Relaxed structures from a DFT study of Mo on Ga's site in GaAs (F-43m)

They can include metastable forms and reference structures, such as a clean host or a free molecule. Learned potentials proposed many of the starting structures, and made any amorphous part.

A periodic cell (As64Ga63Mo, charge -1), relaxed in r2SCAN:
128
Lattice="-11.336 0 11.336 0 11.336 11.336 -11.336 11.336 0" pbc="T T T"
Mo -0.001 0.002 0.001
Ga -5.668 5.668 0
As -9.916 9.916 4.248
As -12.752 12.753 4.249
As -4.25 4.251 4.251
As -7.085 7.085 4.251
Ga -11.337 5.669 5.669
Ga -5.668 5.668 5.668
Ga 0.001 5.669 5.669
Ga -8.506 8.506 5.665
Ga -17.004 11.334 5.669
Ga -11.334 11.335 5.66
Ga -5.668 11.337 5.668
Ga -14.165 14.164 5.662
As -7.086 4.251 7.086
As -9.916 7.084 7.086
As -4.25 7.085 7.085
As -12.752 9.919 7.083
As -7.084 9.916 7.085
As -15.587 12.755 7.086
As -9.918 12.752 7.083
As -12.755 15.586 7.084
Ga -8.508 5.662 8.508
Ga -11.337 8.5 8.501
Ga -5.663 8.506 8.507
Ga -14.172 11.333 8.501
Ga -8.499 11.337 8.5
Ga -17.01 14.164 8.507
Ga -11.334 14.171 8.5
Ga -14.167 17.006 8.506
As -9.919 4.246 9.919
As -12.753 7.083 9.92
As -7.085 7.084 9.916
As -15.589 9.918 9.921
As -9.918 9.918 9.918
As -4.247 9.917 9.917
As -18.424 12.753 9.92
As -12.754 12.754 9.918
As -7.082 12.752 9.919
As -15.588 15.586 9.917
As -9.918 15.588 9.919
As -12.754 18.42 9.917
Ga -11.336 5.659 11.337
Ga -5.668 5.669 11.337
Ga -14.172 8.5 11.336
Ga -8.5 8.5 11.337
Ga -17.013 11.335 11.338
Ga -11.336 11.336 11.336
Ga -5.658 11.335 11.336
Ga -14.172 14.171 11.338
Ga -8.499 14.171 11.335
Ga -11.335 17.011 11.337
Ga -14.166 19.839 11.349
Ga -19.84 14.167 11.352
As -21.27 12.737 12.735
As -12.737 21.268 12.737
As -12.752 4.245 12.753
As -15.586 7.084 12.757
As -9.919 7.083 12.753
As -18.425 9.917 12.756
As -12.753 9.918 12.754
As -7.083 9.919 12.753
As -15.589 12.752 12.754
As -9.918 12.754 12.755
As -4.246 12.753 12.753
As -18.415 15.592 12.753
As -12.753 15.588 12.753
As -7.083 15.585 12.756
As -15.59 18.416 12.752
As -9.915 18.42 12.756
Ga -14.164 5.661 14.164
Ga -17.008 8.506 14.166
Ga -11.335 8.5 14.173
Ga -14.172 11.337 14.173
Ga -8.5 11.334 14.173
Ga -19.843 11.35 14.166
Ga -22.655 14.165 14.167
Ga -17.007 14.171 14.172
Ga -11.338 14.171 14.174
Ga -5.661 14.164 14.166
Ga -19.837 17.002 14.172
Ga -14.171 17.006 14.172
Ga -8.504 17.005 14.168
Ga -17.002 19.836 14.172
Ga -11.348 19.84 14.166
Ga -14.166 22.655 14.167
As -12.756 7.084 15.587
As -15.587 9.916 15.588
As -9.92 9.919 15.59
As -18.417 12.749 15.59
As -12.753 12.753 15.59
As -7.084 12.755 15.587
As -21.256 15.591 15.592
As -15.587 15.587 15.587
As -9.916 15.586 15.589
As -18.42 18.42 15.587
As -12.75 18.417 15.59
As -15.591 21.254 15.592
Ga -14.165 8.506 17.009
Ga -11.338 11.335 17.014
Ga -19.836 14.171 17.001
Ga -14.172 14.171 17.008
Ga -8.506 14.164 17.011
Ga -17.004 17.003 17.005
Ga -19.837 19.835 17.006
Ga -14.17 19.835 17.003
As -12.755 9.917 18.426
As -15.591 12.75 18.418
As -9.92 12.753 18.425
As -18.421 15.586 18.422
As -12.752 15.592 18.416
As -21.257 18.416 18.418
As -15.586 18.419 18.421
As -18.416 21.254 18.417
Ga -14.166 11.351 19.843
Ga -17 14.171 19.837
Ga -11.352 14.167 19.841
Ga -19.836 17.006 19.837
Ga -14.171 17.001 19.838
Ga -22.658 19.84 19.844
Ga -17.006 19.835 19.838
Ga -19.841 22.656 19.842
As -12.735 12.736 21.272
As -15.592 15.592 21.257
As -18.417 18.416 21.258
As -21.271 21.271 21.273
Ga -14.166 14.166 22.656
Ga -19.843 19.84 22.659

A periodic cell (As64Ga63Mo, atomic moments summing to 2.4 μB), relaxed in r2SCAN:
128
Lattice="-11.336 0 11.336 0 11.336 11.336 -11.336 11.336 0" pbc="T T T"
Ga -5.679 5.678 0.001
Ga -8.477 8.483 0.017
Ga -8.498 5.662 2.837
Ga -2.826 5.659 2.833
Ga -5.655 8.493 2.839
Ga -14.159 11.335 2.825
Ga -11.328 14.157 2.827
Ga -11.321 8.489 2.851
Ga -8.478 11.324 2.855
As -4.248 4.245 4.249
As -7.082 7.08 4.253
As -9.907 9.911 4.261
As -12.748 12.75 4.252
Ga -5.668 0.002 5.669
Ga -11.336 5.676 5.659
Ga -5.667 5.662 5.669
Ga 0 5.671 5.672
Ga -14.169 8.505 5.667
Ga -8.496 8.493 5.68
Ga -2.829 8.5 5.671
Ga -11.331 11.332 5.669
Ga -5.675 11.33 5.662
Ga -14.167 14.168 5.668
Ga -8.503 14.172 5.671
As -7.086 4.245 7.087
As -9.917 7.076 7.089
As -4.25 7.082 7.085
As -12.75 9.916 7.086
As -7.08 9.915 7.089
As -15.584 12.751 7.087
As -9.918 12.753 7.087
As -12.752 15.588 7.087
Ga -8.503 5.659 8.51
Ga -2.832 5.671 8.504
Ga -17.006 8.505 8.504
Ga -11.335 8.496 8.503
Ga -5.665 8.499 8.507
Ga 0.001 8.516 8.517
Ga -19.845 11.336 8.516
Ga -14.168 11.333 8.505
Ga -8.501 11.334 8.502
Ga -17.002 14.169 8.504
Ga -11.334 14.172 8.505
Ga -5.679 14.177 8.498
Ga -8.503 17.01 8.505
As -9.923 4.24 9.919
As -12.753 7.079 9.919
As -7.083 7.081 9.92
As -15.586 9.916 9.922
As -9.92 9.917 9.919
As -4.247 9.924 9.917
As -18.416 12.752 9.922
As -12.752 12.755 9.92
As -7.087 12.755 9.916
As -15.584 15.589 9.92
As -9.919 15.591 9.921
As -12.751 18.425 9.922
Ga -11.338 5.659 11.334
Ga -14.17 8.496 11.338
Ga -8.503 8.499 11.335
Ga -2.824 8.513 11.338
Ga -17.003 11.332 11.342
Ga -11.336 11.337 11.337
Ga -5.669 11.339 11.331
Ga -19.84 14.159 11.342
Ga -14.168 14.172 11.339
Ga -8.502 14.173 11.335
Ga -17 17.007 11.337
Ga -11.332 17.011 11.34
As -12.753 4.241 12.749
As -7.085 9.92 12.749
As -4.248 12.753 12.746
As -15.583 7.075 12.755
As -9.922 7.08 12.75
As -18.408 9.909 12.765
As -12.753 9.917 12.752
As -21.244 12.699 12.756
As -15.586 12.753 12.754
As -9.92 12.756 12.752
As -18.42 15.584 12.753
As -12.751 15.592 12.753
As -7.083 15.586 12.753
As -15.582 18.429 12.754
As -9.911 18.417 12.76
As -12.702 21.248 12.76
Ga -8.504 5.666 14.169
Ga -11.338 8.498 14.169
Ga -5.669 8.507 14.17
Ga -14.171 11.333 14.171
Ga -8.505 11.335 14.167
Ga -17.001 14.171 14.17
Ga -11.337 14.173 14.17
Ga -5.667 14.164 14.168
Ga -14.168 17.009 14.17
As -12.753 7.082 15.589
As -15.583 9.915 15.592
As -9.923 9.92 15.586
As -18.415 12.758 15.593
As -12.755 12.754 15.584
As -7.087 12.751 15.585
As -21.255 15.584 15.587
As -15.591 15.595 15.581
As -9.919 15.586 15.589
As -18.425 18.425 15.585
As -12.753 18.421 15.589
As -15.583 21.259 15.583
Ga -8.505 8.508 17.006
Ga -11.341 11.339 17.004
Ga -14.174 14.176 16.993
Ga -8.505 14.164 17.006
Ga -17.007 17.011 17.003
As -12.755 9.925 18.427
As -15.613 12.763 18.394
As -9.926 12.752 18.426
As -18.429 15.595 18.417
As -12.762 15.612 18.393
As -21.257 18.431 18.428
As -15.591 18.43 18.417
As -18.426 21.26 18.426
Ga -14.21 11.342 19.8
Ga -11.344 14.206 19.803
Ga -14.175 17.01 19.833
As -12.863 12.864 21.165
As -15.62 15.618 21.243
As -18.418 18.419 21.253
As -21.236 21.244 21.313
Mo -11.415 11.414 22.588
Ga -14.219 14.218 22.668

A periodic cell (As27Ga26Mo, charge +1, atomic moments summing to 1.8 μB), relaxed in r2SCAN:
54
Lattice="-8.502 0 8.502 0 8.502 8.502 -8.502 8.502 0" pbc="T T T"
Ga -2.84 2.846 0.036
Ga -5.634 5.642 0.025
Ga -5.675 2.846 2.832
Ga -0.034 2.849 2.838
Ga -2.845 5.672 2.845
Ga -2.857 0.051 2.853
Ga -8.485 5.642 2.869
As -4.25 4.243 4.252
As -7.083 7.092 4.254
As -9.914 9.92 4.266
Ga -5.649 0.051 5.647
Ga -0.025 5.645 5.634
Ga -8.474 2.845 5.666
Ga -2.83 2.843 5.67
Ga -11.331 5.678 5.675
Ga -5.661 5.671 5.655
Ga -8.502 8.497 5.675
Ga -2.844 8.505 5.66
Ga -5.679 11.332 5.678
As -7.081 4.272 7.079
As -9.916 7.084 7.088
As -4.26 7.092 7.079
As -12.736 9.92 7.089
As -7.087 9.914 7.087
As -9.91 12.751 7.093
Ga -5.662 2.85 8.464
Ga -2.87 5.644 8.472
Ga -8.503 5.673 8.502
Ga -11.328 8.497 8.503
Ga -5.678 8.497 8.501
Ga -8.502 11.325 8.502
Mo -8.494 16.911 8.512
As -9.925 4.272 9.926
As -12.747 7.093 9.924
As -7.088 7.084 9.917
As -15.609 9.922 9.892
As -9.917 9.914 9.918
As -4.271 9.922 9.917
As -12.769 12.739 9.927
As -7.095 12.753 9.912
As -9.964 15.552 9.955
Ga -5.676 5.678 11.329
Ga -14.158 8.506 11.349
Ga -8.503 8.497 11.328
Ga -11.328 11.332 11.326
As -9.923 7.093 12.749
As -7.091 9.922 12.739
As -15.58 12.738 12.738
As -12.751 9.948 12.756
As -9.931 12.736 12.772
As -12.753 15.593 12.753
As -15.547 15.553 15.548
As -9.888 9.91 15.625
As -12.735 12.735 15.579

A periodic cell (As27Ga26Mo, net moment 3 μB), relaxed in HSE06:
54
Lattice="-8.502 0 8.502 0 8.502 8.502 -8.502 8.502 0" pbc="T T T"
Ga -2.833 0.022 2.833
Ga -2.821 5.648 2.825
Ga -8.5 5.681 2.841
Ga -8.488 11.321 2.838
Ga -5.621 8.486 2.883
As -4.25 4.247 4.252
As -7.077 7.081 4.264
As -9.914 9.922 4.26
Ga -2.876 8.487 5.625
Ga -5.669 0.022 5.669
Ga -5.678 5.648 5.679
Ga -11.336 5.669 5.669
Ga -8.498 8.501 5.674
Ga -11.329 11.343 5.674
As -7.094 4.223 7.091
As -9.915 7.081 7.089
As -4.262 7.082 7.08
As -12.744 9.922 7.089
As -7.084 9.928 7.087
As -9.915 12.768 7.087
Mo -8.506 0.067 8.5
Ga -14.164 5.682 8.507
Ga -8.502 5.654 8.502
Ga -2.835 5.685 8.497
Ga -11.331 8.5 8.506
Ga -5.673 8.501 8.5
Ga -14.171 11.318 8.513
Ga -8.5 11.349 8.504
Ga -2.838 11.324 8.484
As -9.911 4.223 9.912
As -12.739 7.081 9.928
As -7.087 7.08 9.916
As -9.917 9.928 9.919
As -4.256 9.923 9.914
As -12.754 12.756 9.91
As -7.084 12.77 9.921
As -9.908 15.6 9.918
As -15.52 9.872 9.99
Ga -5.668 5.669 11.334
Ga -8.504 8.501 11.33
Ga -11.335 11.344 11.335
Ga -5.673 11.341 11.331
As -9.922 7.083 12.742
As -7.09 9.923 12.747
As -12.75 9.936 12.756
As -15.592 12.758 12.754
As -9.915 12.761 12.752
As -12.753 15.601 12.753
Ga -8.504 5.685 14.168
Ga -14.169 11.344 14.172
Ga -8.522 11.326 14.16
As -9.993 9.896 15.508
As -12.752 12.76 15.594
As -15.588 15.601 15.599

A periodic cell (As27Ga26Mo, charge -1), relaxed in HSE06:
54
Lattice="-8.502 0 8.502 0 8.502 8.502 -8.502 8.502 0" pbc="T T T"
Ga -5.661 2.834 2.826
As -4.242 4.26 4.244
As -7.072 7.095 4.234
As -9.912 9.93 4.233
Ga -8.495 8.511 5.648
Ga -5.663 5.683 5.662
Ga -11.327 11.337 5.661
As -7.074 4.259 7.072
As -9.913 7.095 7.076
As -4.234 7.096 7.073
As -12.755 9.93 7.076
As -7.075 9.927 7.075
As -9.914 12.764 7.073
Mo -8.496 0.008 8.492
Ga -8.495 5.67 8.493
Ga -11.339 8.513 8.493
Ga -5.65 8.511 8.496
Ga -14.173 11.335 8.51
Ga -8.492 11.353 8.493
Ga -11.316 14.185 8.508
As -9.915 4.259 9.916
As -12.753 7.094 9.913
As -7.078 7.095 9.914
As -15.591 9.907 9.898
As -9.911 9.93 9.912
As -4.233 9.929 9.915
As -12.749 12.763 9.899
As -7.072 12.763 9.917
As -9.874 15.606 9.88
Ga -11.325 5.684 11.326
Ga -5.654 5.679 11.333
Ga -14.16 8.536 11.328
Ga -8.495 8.514 11.34
Ga -16.978 11.334 11.316
Ga -11.33 11.357 11.326
Ga -8.511 14.18 11.321
Ga -11.306 16.987 11.307
As -12.746 9.948 12.745
As -15.59 12.764 12.739
As -9.906 12.762 12.749
As -12.746 15.624 12.745
As -9.913 7.094 12.755
As -7.075 9.931 12.757
Ga -11.33 8.537 14.159
Ga -8.514 11.338 14.17
Ga -14.164 11.358 14.16
Ga -16.979 14.184 14.174
Ga -11.337 14.181 14.154
Ga -14.183 16.989 14.184
As -9.903 9.914 15.585
As -12.739 12.76 15.587
As -15.61 15.607 15.616
Ga -11.318 11.335 16.979
Ga -14.17 14.179 16.979

A periodic cell (As27Ga26Mo, charge +3), relaxed in HSE06:
54
Lattice="-8.502 0 8.502 0 8.502 8.502 -8.502 8.502 0" pbc="T T T"
Ga -2.898 2.908 0.091
Ga -5.63 5.638 0.06
Ga -5.664 2.862 2.839
Ga -2.851 5.669 2.848
Ga -2.881 0.077 2.885
Ga -0.076 2.889 2.885
Ga -8.448 5.636 2.872
Ga -5.626 8.453 2.877
As -4.247 4.247 4.254
As -7.089 7.09 4.27
As -9.907 9.905 4.278
Ga -5.614 0.079 5.617
Ga -8.416 2.905 5.608
Ga -0.061 5.628 5.623
Ga -5.656 5.666 5.649
Ga -2.887 8.441 5.616
Ga -2.833 2.849 5.662
Ga -11.322 5.692 5.684
Ga -8.494 8.495 5.693
Ga -5.694 11.331 5.689
As -7.09 4.284 7.097
As -9.916 7.093 7.089
As -4.274 7.089 7.092
As -12.721 9.907 7.093
As -7.09 9.918 7.089
As -9.907 12.732 7.094
Ga -5.613 2.889 8.419
Ga -2.88 5.624 8.436
Ga -8.502 5.702 8.503
Ga -11.31 8.498 8.509
Ga -5.696 8.499 8.495
Ga -8.501 11.312 8.503
Mo -8.475 16.897 8.529
As -15.659 9.895 9.833
As -9.907 4.285 9.915
As -12.733 7.092 9.916
As -7.086 7.093 9.917
As -9.915 9.919 9.915
As -4.279 9.905 9.913
As -7.095 12.736 9.91
As -12.761 12.75 9.94
As -9.963 15.589 9.934
Ga -5.683 5.687 11.32
Ga -8.509 8.499 11.308
Ga -11.317 11.33 11.311
As -9.912 7.091 12.732
As -7.093 9.906 12.725
As -15.565 12.752 12.745
As -12.752 9.976 12.756
As -9.949 12.752 12.759
As -12.753 15.569 12.751
As -12.749 12.754 15.559
As -15.564 15.594 15.55
As -9.802 9.839 15.721

A periodic cell (As27Ga26Mo, charge -3), relaxed in HSE06:
54
Lattice="-8.502 0 8.502 0 8.502 8.502 -8.502 8.502 0" pbc="T T T"
As -7.064 7.079 4.231
As -9.913 9.922 4.235
As -4.236 4.245 4.251
Ga -2.846 8.438 5.635
Ga -8.483 8.504 5.644
Ga -5.665 5.661 5.681
Ga -11.314 11.326 5.679
As -7.064 4.218 7.091
As -9.908 7.086 7.08
As -4.226 7.051 7.104
As -12.76 9.922 7.077
As -7.066 9.927 7.079
As -9.909 12.772 7.078
Ga -8.492 5.647 8.495
Ga -11.345 8.505 8.502
Ga -5.639 8.503 8.495
Ga -8.482 11.367 8.504
Ga -14.178 11.278 8.577
Ga -11.242 14.215 8.582
As -9.723 15.722 9.77
As -9.896 4.219 9.924
As -12.759 7.081 9.921
As -7.07 7.08 9.917
As -15.612 9.79 9.89
As -9.908 9.927 9.92
As -4.217 9.911 9.924
As -12.741 12.764 9.904
As -7.057 12.777 9.931
Ga -11.311 5.662 11.319
Ga -14.156 8.547 11.337
Ga -8.492 8.504 11.346
Ga -16.918 11.282 11.32
Ga -5.657 11.316 11.326
Ga -8.542 14.226 11.276
Ga -11.245 16.927 11.271
Ga -11.337 11.351 11.355
Ga -14.136 14.162 11.351
As -15.58 12.764 12.75
As -9.911 12.796 12.728
As -12.747 15.644 12.745
As -9.884 7.05 12.756
As -12.732 9.913 12.755
As -7.061 9.912 12.765
Ga -8.511 11.357 14.123
Ga -11.346 14.173 14.145
Ga -14.131 11.351 14.153
Ga -16.91 14.213 14.242
Ga -14.225 16.926 14.245
As -10.093 10.028 15.383
As -12.762 12.797 15.585
As -15.734 15.725 15.764
Mo -8.637 8.773 16.862
Ga -14.221 14.231 16.945
Ga -11.359 11.354 16.972

A periodic cell (As27Ga26Mo, charge -2, net moment 1 μB), relaxed in HSE06:
54
Lattice="-8.502 0 8.502 0 8.502 8.502 -8.502 8.502 0" pbc="T T T"
As -4.241 4.253 4.245
As -7.074 7.082 4.236
As -9.915 9.924 4.232
Ga -8.491 8.509 5.647
Ga -5.667 5.67 5.672
Ga -11.325 11.329 5.666
As -7.075 4.232 7.079
As -9.909 7.09 7.078
As -4.231 7.077 7.084
As -12.758 9.923 7.074
As -7.072 9.927 7.078
As -9.915 12.763 7.072
Mo -8.527 0.151 8.464
Ga -8.494 5.656 8.494
Ga -11.341 8.509 8.496
Ga -5.644 8.508 8.494
Ga -14.164 11.316 8.54
Ga -8.49 11.358 8.497
Ga -11.281 14.2 8.538
As -9.802 15.657 9.82
As -9.908 4.233 9.913
As -12.754 7.083 9.913
As -7.075 7.089 9.912
As -15.556 9.875 9.942
As -9.91 9.927 9.915
As -4.226 9.922 9.916
As -12.741 12.771 9.904
As -7.067 12.768 9.921
Ga -11.318 5.67 11.319
Ga -14.146 8.52 11.346
Ga -8.493 8.508 11.343
Ga -16.952 11.319 11.33
Ga -5.66 11.328 11.325
Ga -11.335 11.354 11.338
Ga -14.147 14.176 11.341
Ga -8.529 14.203 11.294
Ga -11.277 16.954 11.285
As -12.742 9.931 12.747
As -15.582 12.772 12.749
As -9.914 12.783 12.736
As -12.747 15.635 12.744
As -9.904 7.076 12.754
As -7.07 9.923 12.759
Ga -11.346 8.502 14.141
Ga -8.53 11.343 14.142
Ga -11.343 14.182 14.149
Ga -14.151 11.354 14.155
Ga -16.952 14.199 14.205
Ga -14.208 16.954 14.212
As -9.983 9.943 15.499
As -12.755 12.783 15.581
As -15.677 15.659 15.684
Ga -11.343 11.341 16.957
Ga -14.201 14.206 16.96

A periodic cell (As27Ga26Mo, charge -1), relaxed in HSE06:
54
Lattice="-8.502 0 8.502 0 8.502 8.502 -8.502 8.502 0" pbc="T T T"
Ga -8.486 11.323 2.847
Ga -5.628 8.495 2.874
As -9.924 9.908 4.243
As -4.249 4.244 4.253
As -7.079 7.076 4.254
Ga -2.868 8.489 5.635
Ga -5.676 5.653 5.681
Ga -8.498 8.502 5.663
Ga -11.332 11.323 5.67
As -7.088 4.222 7.093
As -9.918 7.083 7.085
As -4.248 7.071 7.088
As -12.76 9.912 7.078
As -7.081 9.922 7.087
As -9.923 12.757 7.082
Mo -8.509 0.175 8.491
Ga -8.502 5.655 8.502
Ga -11.343 8.502 8.504
Ga -5.659 8.501 8.502
Ga -14.165 11.311 8.527
Ga -2.85 11.321 8.477
Ga -8.499 11.35 8.504
Ga -11.302 14.191 8.525
As -9.822 15.628 9.837
As -9.915 4.222 9.912
As -12.753 7.075 9.921
As -7.084 7.081 9.92
As -9.919 9.923 9.921
As -4.24 9.91 9.929
As -12.751 12.763 9.909
As -7.076 12.759 9.928
As -15.524 9.89 10.003
Ga -11.327 5.653 11.324
Ga -8.504 8.502 11.342
Ga -11.338 11.347 11.339
Ga -5.669 11.321 11.337
Ga -14.16 14.171 11.344
Ga -8.514 14.19 11.314
Ga -11.291 16.951 11.295
As -9.914 12.77 12.746
As -9.921 7.074 12.752
As -12.747 9.931 12.757
As -7.077 9.908 12.763
As -15.592 12.766 12.758
As -12.754 15.62 12.753
Ga -8.519 11.331 14.148
Ga -14.164 11.346 14.169
Ga -16.991 14.189 14.195
Ga -11.345 14.173 14.16
Ga -14.212 16.953 14.214
As -9.999 9.925 15.49
As -12.756 12.769 15.593
As -15.675 15.623 15.675
Ga -14.197 14.19 16.985

A periodic cell (As27Ga26Mo, net moment 1 μB), relaxed in HSE06:
54
Lattice="-8.502 0 8.502 0 8.502 8.502 -8.502 8.502 0" pbc="T T T"
Ga -2.837 0.013 2.829
Ga -5.67 2.84 2.831
Ga -0.019 2.844 2.833
Ga -8.491 5.671 2.835
As -7.08 7.099 4.244
As -4.255 4.259 4.25
As -9.922 9.924 4.251
Ga -5.672 0.012 5.668
Ga -8.497 2.842 5.666
Ga -2.836 2.841 5.665
Ga -11.336 5.674 5.663
Ga -5.671 5.681 5.665
Ga -0.021 5.669 5.658
Ga -8.501 8.508 5.665
As -7.084 4.262 7.08
As -9.922 7.093 7.081
As -4.252 7.098 7.077
As -12.756 9.93 7.082
As -7.084 9.928 7.083
As -9.926 12.76 7.087
Ga -11.322 2.829 8.497
Ga -5.687 2.83 8.499
Ga -14.154 5.663 8.499
Ga -8.504 5.675 8.498
Ga -2.853 5.668 8.498
Ga -11.341 8.51 8.497
Ga -5.668 8.508 8.501
Ga -8.504 11.344 8.499
Mo -8.496 16.957 8.501
As -9.925 4.265 9.916
As -12.755 7.097 9.921
As -7.088 7.093 9.918
As -15.62 9.911 9.91
As -9.923 9.928 9.916
As -4.252 9.93 9.915
As -12.771 12.749 9.908
As -7.082 12.76 9.914
As -9.93 15.584 9.911
Ga -11.34 5.679 11.334
Ga -5.672 5.675 11.334
Ga -14.167 8.526 11.334
Ga -8.507 8.51 11.336
Ga -11.338 11.349 11.328
As -12.755 9.943 12.749
As -15.597 12.756 12.749
As -9.914 12.757 12.75
As -9.929 7.101 12.753
As -7.087 9.928 12.751
As -12.755 15.605 12.751
Ga -11.343 8.528 14.167
Ga -14.173 11.348 14.17
As -9.891 9.905 15.598
As -12.738 12.748 15.59
As -15.581 15.575 15.586

A periodic cell (As27Ga26Mo, net moment 3 μB), relaxed in DD-RSH-CAM:
54
Lattice="-8.502 0 8.502 0 8.502 8.502 -8.502 8.502 0" pbc="T T T"
Ga -2.831 0.022 2.832
Ga -8.5 5.683 2.84
Ga -8.486 11.317 2.835
Ga -5.619 8.484 2.885
As -4.25 4.247 4.252
As -7.077 7.081 4.265
As -9.914 9.922 4.259
Ga -2.878 8.485 5.622
Ga -5.671 0.022 5.671
Ga -5.679 5.647 5.681
Ga -11.335 5.669 5.67
Ga -8.498 8.501 5.674
Ga -11.329 11.343 5.675
As -7.095 4.221 7.092
As -9.915 7.081 7.089
As -4.263 7.082 7.08
As -12.744 9.922 7.09
As -7.085 9.928 7.088
As -9.915 12.769 7.088
Mo -8.507 0.072 8.499
Ga -14.166 5.684 8.508
Ga -8.502 5.654 8.502
Ga -2.833 5.687 8.497
Ga -11.331 8.5 8.506
Ga -5.673 8.501 8.5
Ga -14.174 11.315 8.515
Ga -8.5 11.35 8.504
As -9.91 4.221 9.911
As -12.738 7.081 9.928
As -7.087 7.08 9.916
As -9.917 9.928 9.918
As -4.256 9.923 9.914
As -12.754 12.757 9.909
As -7.085 12.771 9.921
As -9.903 15.605 9.915
As -15.519 9.865 9.99
Ga -11.322 5.646 11.326
Ga -5.669 5.668 11.334
Ga -8.504 8.501 11.33
Ga -11.334 11.345 11.335
Ga -5.673 11.341 11.331
As -9.922 7.082 12.741
As -7.09 9.923 12.747
As -12.75 9.939 12.755
As -15.594 12.758 12.754
As -9.914 12.761 12.752
As -12.753 15.601 12.753
Ga -8.503 5.687 14.17
Ga -14.17 11.345 14.173
Ga -8.523 11.323 14.163
As -9.994 9.891 15.506
As -12.753 12.761 15.595
As -15.592 15.606 15.604
Ga -11.338 11.321 16.984

A periodic cell (As27Ga26Mo, charge -1), relaxed in DD-RSH-CAM:
54
Lattice="-8.502 0 8.502 0 8.502 8.502 -8.502 8.502 0" pbc="T T T"
Ga -5.661 2.833 2.827
As -4.242 4.261 4.244
As -7.072 7.095 4.232
As -9.912 9.931 4.232
Ga -8.495 8.511 5.647
Ga -5.663 5.684 5.663
Ga -11.327 11.336 5.661
As -7.074 4.258 7.072
As -9.913 7.095 7.076
As -4.233 7.096 7.072
As -12.756 9.93 7.076
As -7.075 9.926 7.075
As -9.914 12.764 7.073
Mo -8.496 0.004 8.492
Ga -8.495 5.669 8.493
Ga -11.34 8.512 8.493
Ga -5.649 8.511 8.496
Ga -14.177 11.333 8.512
Ga -8.492 11.353 8.493
Ga -11.314 14.187 8.509
As -9.915 4.258 9.916
As -12.755 7.094 9.914
As -7.079 7.096 9.914
As -15.598 9.9 9.892
As -9.911 9.93 9.911
As -4.232 9.93 9.914
As -12.749 12.763 9.897
As -7.071 12.764 9.918
As -9.872 15.611 9.878
Ga -11.325 5.685 11.325
Ga -5.654 5.678 11.333
Ga -14.162 8.539 11.325
Ga -8.495 8.513 11.341
Ga -16.976 11.332 11.313
Ga -11.33 11.357 11.326
Ga -8.511 14.182 11.32
Ga -11.305 16.988 11.307
As -12.746 9.948 12.745
As -15.591 12.764 12.739
As -9.905 12.762 12.749
As -12.746 15.624 12.745
As -9.914 7.095 12.756
As -7.076 9.931 12.758
Ga -11.328 8.54 14.162
Ga -8.517 11.335 14.174
Ga -14.164 11.358 14.161
Ga -16.978 14.186 14.176
Ga -11.337 14.18 14.155
Ga -14.184 16.99 14.185
As -9.896 9.907 15.592
As -12.739 12.76 15.588
As -15.612 15.612 15.618
Ga -11.315 11.332 16.977
Ga -14.172 14.182 16.979

A periodic cell (As27Ga26Mo, charge -2, net moment 1 μB), relaxed in DD-RSH-CAM:
54
Lattice="-8.502 0 8.502 0 8.502 8.502 -8.502 8.502 0" pbc="T T T"
As -4.241 4.254 4.245
As -7.074 7.082 4.237
As -9.915 9.924 4.232
Ga -8.491 8.509 5.647
Ga -5.668 5.669 5.673
Ga -11.325 11.329 5.665
As -7.075 4.231 7.08
As -9.909 7.091 7.079
As -4.231 7.076 7.085
As -12.759 9.923 7.074
As -7.072 9.927 7.078
As -9.915 12.763 7.072
Mo -8.53 0.154 8.461
Ga -8.493 5.655 8.494
Ga -11.341 8.509 8.497
Ga -5.644 8.508 8.495
Ga -14.166 11.314 8.541
Ga -8.49 11.359 8.498
Ga -11.28 14.201 8.539
As -9.799 15.661 9.818
As -9.907 4.231 9.913
As -12.753 7.083 9.913
As -7.075 7.089 9.912
As -15.559 9.87 9.939
As -9.91 9.927 9.915
As -4.225 9.922 9.917
As -12.741 12.771 9.903
As -7.067 12.768 9.922
Ga -11.317 5.669 11.318
Ga -14.147 8.519 11.345
Ga -8.493 8.508 11.343
Ga -16.951 11.317 11.329
Ga -5.659 11.327 11.326
Ga -11.334 11.354 11.338
Ga -14.147 14.177 11.341
Ga -8.529 14.204 11.293
Ga -11.276 16.953 11.283
As -12.742 9.932 12.747
As -15.582 12.772 12.749
As -9.914 12.785 12.736
As -12.747 15.636 12.744
As -9.903 7.075 12.754
As -7.069 9.923 12.76
Ga -11.346 8.499 14.141
Ga -8.529 11.343 14.143
Ga -11.343 14.183 14.149
Ga -14.151 11.354 14.156
Ga -16.952 14.199 14.206
Ga -14.21 16.953 14.213
As -9.983 9.941 15.498
As -12.755 12.785 15.582
As -15.68 15.662 15.687
Ga -11.342 11.34 16.958
Ga -14.202 14.208 16.961

A periodic cell (As27Ga26Mo, charge +3), relaxed in DD-RSH-CAM:
54
Lattice="-8.502 0 8.502 0 8.502 8.502 -8.502 8.502 0" pbc="T T T"
Ga -2.892 2.904 0.085
Ga -5.631 5.639 0.06
Ga -5.663 2.861 2.839
Ga -2.851 5.669 2.848
Ga -2.88 0.077 2.883
Ga -0.072 2.885 2.881
Ga -8.449 5.637 2.871
Ga -5.629 8.459 2.874
As -4.246 4.246 4.254
As -7.088 7.091 4.269
As -9.904 9.904 4.279
Ga -5.615 0.079 5.618
Ga -8.423 2.899 5.614
Ga -0.061 5.63 5.624
Ga -5.656 5.666 5.649
Ga -2.883 8.45 5.621
Ga -2.833 2.847 5.662
Ga -11.322 5.692 5.684
Ga -8.493 8.494 5.694
Ga -5.695 11.332 5.689
As -7.092 4.283 7.097
As -9.916 7.092 7.089
As -4.274 7.091 7.09
As -12.72 9.906 7.095
As -7.089 9.918 7.088
As -9.906 12.73 7.095
Ga -5.616 2.887 8.422
Ga -2.879 5.625 8.435
Ga -8.501 5.702 8.503
Ga -11.31 8.496 8.51
Ga -5.696 8.498 8.495
Ga -8.501 11.31 8.503
Mo -8.475 16.894 8.529
As -15.663 9.891 9.83
As -9.907 4.284 9.914
As -12.734 7.094 9.917
As -7.086 7.093 9.918
As -9.916 9.919 9.915
As -4.279 9.905 9.91
As -7.096 12.735 9.909
As -12.762 12.75 9.941
As -9.959 15.592 9.929
Ga -5.684 5.687 11.32
Ga -8.509 8.499 11.308
Ga -11.317 11.331 11.311
As -9.914 7.094 12.733
As -7.095 9.906 12.725
As -15.564 12.752 12.745
As -12.752 9.979 12.756
As -9.95 12.752 12.759
As -12.753 15.569 12.751
As -12.749 12.754 15.559
As -15.568 15.598 15.554
As -9.8 9.837 15.723
